Tetragonal Ir2GeSi2 from first principles

This crystal was modelled from Ni2GeSi2 (I4/mmm; itself made from HfNi2Si2 by substitution) by replacing Ni by Ir.

How was it computed?
We optimised the atoms and lattice with plane-wave PBEsol, keeping the symmetry. For comparison we relaxed it with the machine-learned potential MACE-MPA-0.

Computing times, on virtual CPUs of a shared Intel Xeon (Granite Rapids) server
Method | k-points | One run
PBEsol | 10×10×10 | 27 s on 1 CPU
r2SCAN | 10×10×10 | 1.8 min on 1 CPU
MACE-MPA-0 | n/a | under 1 s on 1 CPU
One run is the wall time to compute the 5-atom cell from scratch, at fixed geometry with those k-points, plus any analysis of its bands, orbitals and charges, which differs between methods.

A machine-learned potential finds that this structure, once disturbed, distorts and gains at least 14 meV per atom. The density of states is a broadened average over interpolated bands, and can be 20% or more from the value at the Fermi level itself.

Where are the atoms?
The crystal is tetragonal (I4/mmm). Its primitive cell in POSCAR format:
Ir2GeSi2
1.0
0 -4.0759 0
-4.0759 0 0
2.038 -2.038 -4.7577
Si Ir Ge
2 2 1
Direct
0.3781 0.6219 0.2438
0.6219 0.3781 0.7562
0.75 0.75 0.5
0.25 0.25 0.5
0 0 0

What is known of its stability?
At 0 K, MACE-MPA-0 finds it unstable, with imaginary vibration at the zone centre (down to 121i cm⁻¹).

What does the calculation predict?
Property | Method and value
Formation energy (eV/atom) | PBEsol gives −0.295, MACE-MPA-0 gives −0.346
Volume per atom (Å³) | PBEsol gives 15.81, MACE-MPA-0 gives 15.91
Bulk modulus (GPa) | MACE-MPA-0 gives 166
Density of states at E_F (states/eV per atom) | PBEsol gives 0.37

It has no band gap in PBEsol.